Relaxed structures: Ti5VN3

In Ti5VN3, one V atom in 4 was replaced by Cr, Fe or Ta. All runs used one cell of 36 atoms, in which the atoms and the lattice relaxed.

Ti5VN3 (Cmmm), relaxed in r2SCAN:
{"group": "Cmmm", "cell": {"a": 6.984, "b": 20.566, "c": 2.997}, "sites": [["N", "2a", 0, 0, 0], ["N", "2c", 0, 0.5, 0.5], ["N", "4i", 0, 0.3358, 0], ["N", "4j", 0, 0.1672, 0.5], ["Ti", "4g", 0.2027, 0.5, 0], ["Ti", "4j", 0, 0.0678, 0.5], ["Ti", "4j", 0, 0.2668, 0.5], ["Ti", "8p", 0.2059, 0.1648, 0], ["V", "4j", 0, 0.4023, 0.5]]}

Ti5VN3 (Cmmm), relaxed in PBEsol:
{"group": "Cmmm", "cell": {"a": 6.936, "b": 20.432, "c": 2.978}, "sites": [["N", "2a", 0, 0, 0], ["N", "2c", 0, 0.5, 0.5], ["N", "4i", 0, 0.3362, 0], ["N", "4j", 0, 0.1673, 0.5], ["Ti", "4g", 0.2028, 0.5, 0], ["Ti", "4j", 0, 0.0678, 0.5], ["Ti", "4j", 0, 0.2671, 0.5], ["Ti", "8p", 0.2052, 0.165, 0], ["V", "4j", 0, 0.4023, 0.5]]}

Cr substituting for V in Ti5VN3 (Cmmm), 1 in 4, spin-polarized, relaxed in r2SCAN:
36
Lattice="0 0 -6.0078 -6.9679 0 0 -3.4839 10.2894 0" pbc="T T T"
Ti -4.893 0.004 -6.006
Ti -2.075 0.004 -6.006
Ti -5.538 3.394 -6.007
Ti -1.43 3.394 -6.007
N -6.968 6.912 -6
N -3.484 0.007 -4.506
Ti -6.968 1.389 -4.506
V -3.484 2.026 -4.506
N -6.968 3.437 -4.506
Ti -3.484 4.8 -4.506
Ti -6.968 5.498 -4.506
N -3.484 6.854 -4.506
Cr -6.968 8.295 -4.506
Ti -3.484 8.895 -4.506
N -6.968 0.003 -3.003
Ti -4.893 0.004 -3.006
Ti -2.075 0.004 -3.006
Ti -5.538 3.394 -3.005
N -3.484 3.374 -3.003
Ti -1.43 3.394 -3.005
Ti -9.025 6.887 -2.998
N -6.968 6.912 -3.012
Ti -4.911 6.887 -2.998
Ti -6.968 1.394 -1.502
V -3.484 2.012 -1.502
N -6.968 3.436 -1.502
Ti -3.484 4.792 -1.502
Ti -6.968 5.486 -1.502
N -3.484 6.849 -1.502
V -6.968 8.272 -1.502
Ti -3.484 8.9 -1.502
N -6.968 10.283 -1.502
N -6.968 0.003 -0.001
N -3.484 3.374 -0.001
Ti -9.025 6.887 -0.006
Ti -4.911 6.887 -0.006

Cr substituting for V in Ti5VN3 (Cmmm), 1 in 4, spin-polarized, relaxed in PBEsol:
36
Lattice="0 0 -5.9605 -6.9274 0 0 -3.4637 10.1846 0" pbc="T T T"
N -3.464 3.33 -5.959
Ti -8.967 6.834 -5.96
Ti -4.888 6.834 -5.96
N -6.927 6.865 -5.952
Ti -8.33 10.161 -5.957
Ti -5.524 10.161 -5.957
Ti -6.927 1.381 -4.47
V -3.464 1.977 -4.47
N -6.927 3.414 -4.47
Ti -3.464 4.744 -4.47
Ti -6.927 5.458 -4.47
N -3.464 6.782 -4.47
Cr -6.927 8.193 -4.47
Ti -3.464 8.805 -4.47
N -6.927 10.156 -4.47
N -6.927 0.005 -2.979
N -3.464 3.33 -2.982
Ti -5.507 3.368 -2.98
Ti -1.42 3.368 -2.98
Ti -8.967 6.834 -2.981
Ti -4.888 6.834 -2.981
N -6.927 6.865 -2.989
Ti -8.33 10.161 -2.984
Ti -5.524 10.161 -2.984
Ti -6.927 1.38 -1.49
V -3.464 1.987 -1.49
N -6.927 3.412 -1.49
Ti -3.464 4.744 -1.49
Ti -6.927 5.448 -1.49
N -3.464 6.779 -1.49
V -6.927 8.194 -1.49
Ti -3.464 8.805 -1.49
N -6.927 10.18 -1.49
N -6.927 0.005 -0.001
Ti -5.507 3.368 0
Ti -1.42 3.368 0

Fe substituting for V in Ti5VN3 (Cmmm), 1 in 4, spin-polarized, relaxed in r2SCAN:
36
Lattice="0 0 -6.0124 -6.9637 0 0 -3.4819 10.2996 0" pbc="T T T"
Ti -4.885 0.002 -5.999
Ti -2.079 0.002 -5.999
Ti -5.535 3.394 -6.012
Ti -1.429 3.394 -6.012
N -3.482 0.028 -4.509
Ti -6.964 1.39 -4.509
V -3.482 2.055 -4.509
N -6.964 3.44 -4.509
Ti -3.482 4.816 -4.509
Ti -6.964 5.502 -4.509
N -3.482 6.88 -4.509
Fe -6.964 8.283 -4.509
Ti -3.482 8.919 -4.509
N -6.964 0.004 -3.001
Ti -4.885 0.002 -3.019
Ti -2.079 0.002 -3.019
Ti -5.535 3.394 -3.007
N -3.482 3.389 -3.003
Ti -1.429 3.394 -3.007
Ti -9.011 6.907 -3.002
N -6.964 6.899 -3
Ti -4.916 6.907 -3.002
Ti -6.964 1.389 -1.503
V -3.482 2.003 -1.503
N -6.964 3.427 -1.503
Ti -3.482 4.805 -1.503
Ti -6.964 5.473 -1.503
N -3.482 6.859 -1.503
V -6.964 8.258 -1.503
Ti -3.482 8.907 -1.503
N -6.964 10.267 -1.503
N -6.964 0.004 -0.005
N -3.482 3.389 -0.003
Ti -9.011 6.907 -0.004
N -6.964 6.899 -0.006
Ti -4.916 6.907 -0.004

Fe substituting for V in Ti5VN3 (Cmmm), 1 in 4, spin-polarized, relaxed in PBEsol:
36
Lattice="0 0 -5.9609 -6.9279 0 0 -3.4639 10.1754 0" pbc="T T T"
N -6.928 6.864 -5.95
Ti -8.329 10.144 -5.949
Ti -5.527 10.144 -5.949
Ti -6.928 1.379 -4.471
V -3.464 1.986 -4.471
N -6.928 3.413 -4.471
Ti -3.464 4.745 -4.471
Ti -6.928 5.465 -4.471
N -3.464 6.79 -4.471
Fe -6.928 8.191 -4.471
Ti -3.464 8.807 -4.471
N -6.928 10.139 -4.471
N -6.928 0.009 -2.976
N -3.464 3.327 -2.981
Ti -5.509 3.371 -2.981
Ti -1.419 3.371 -2.981
Ti -8.964 6.826 -2.977
Ti -4.892 6.826 -2.977
N -6.928 6.864 -2.991
Ti -8.329 10.144 -2.993
Ti -5.527 10.144 -2.993
Ti -6.928 1.379 -1.49
V -3.464 1.976 -1.49
N -6.928 3.402 -1.49
Ti -3.464 4.737 -1.49
Ti -6.928 5.43 -1.49
N -3.464 6.773 -1.49
V -6.928 8.177 -1.49
Ti -3.464 8.8 -1.49
N -6.928 10.152 -1.49
N -6.928 0.009 -0.004
N -3.464 3.327 0
Ti -5.509 3.371 0
Ti -1.419 3.371 0
Ti -8.964 6.826 -0.004
Ti -4.892 6.826 -0.004

Ta substituting for V in Ti5VN3 (Cmmm), 1 in 4, relaxed in r2SCAN:
36
Lattice="0 0 -6.0159 -6.9779 0 0 -3.4889 10.3655 0" pbc="T T T"
N -3.489 10.356 -6.014
N -3.489 0.095 -4.512
Ti -6.978 1.402 -4.512
V -3.489 2.064 -4.512
N -6.978 3.448 -4.512
Ti -3.489 4.829 -4.512
Ti -6.978 5.491 -4.512
N -3.489 6.889 -4.512
Ta -6.978 8.365 -4.512
Ti -3.489 8.96 -4.512
Ti -4.906 0.046 -2.994
Ti -2.072 0.046 -2.994
Ti -5.545 3.406 -3.007
N -3.489 3.415 -3.005
Ti -1.433 3.406 -3.007
Ti -9.046 6.915 -3.006
N -6.978 6.909 -2.978
Ti -4.91 6.915 -3.006
N -3.489 10.356 -3.01
N -3.489 0.029 -1.504
Ti -6.978 1.403 -1.504
V -3.489 2.045 -1.504
N -6.978 3.451 -1.504
Ti -3.489 4.828 -1.504
Ti -6.978 5.509 -1.504
N -3.489 6.896 -1.504
V -6.978 8.352 -1.504
Ti -3.489 8.962 -1.504
Ti -4.906 0.046 -0.014
Ti -2.072 0.046 -0.014
Ti -5.545 3.406 0
N -3.489 3.415 -0.003
Ti -1.433 3.406 0
Ti -9.046 6.915 -0.002
N -6.978 6.909 -0.03
Ti -4.91 6.915 -0.002

Ta substituting for V in Ti5VN3 (Cmmm), 1 in 4, relaxed in PBEsol:
36
Lattice="0 0 -5.9764 -6.9341 0 0 -3.467 10.3 0" pbc="T T T"
N -3.467 10.292 -5.975
N -3.467 0.099 -4.482
Ti -6.934 1.393 -4.482
V -3.467 2.054 -4.482
N -6.934 3.427 -4.482
Ti -3.467 4.795 -4.482
Ti -6.934 5.46 -4.482
N -3.467 6.845 -4.482
Ta -6.934 8.313 -4.482
Ti -3.467 8.903 -4.482
Ti -4.876 0.047 -2.975
Ti -2.058 0.047 -2.975
Ti -5.513 3.389 -2.988
N -3.467 3.387 -2.984
Ti -1.421 3.389 -2.988
Ti -8.991 6.87 -2.985
N -6.934 6.87 -2.957
Ti -4.877 6.87 -2.985
N -3.467 10.292 -2.99
N -3.467 0.022 -1.494
Ti -6.934 1.394 -1.494
V -3.467 2.03 -1.494
N -6.934 3.429 -1.494
Ti -3.467 4.794 -1.494
Ti -6.934 5.474 -1.494
N -3.467 6.852 -1.494
V -6.934 8.294 -1.494
Ti -3.467 8.905 -1.494
Ti -4.876 0.047 -0.013
Ti -2.058 0.047 -0.013
Ti -5.513 3.389 0
N -3.467 3.387 -0.004
Ti -1.421 3.389 0
Ti -8.991 6.87 -0.003
N -6.934 6.87 -0.031
Ti -4.877 6.87 -0.003
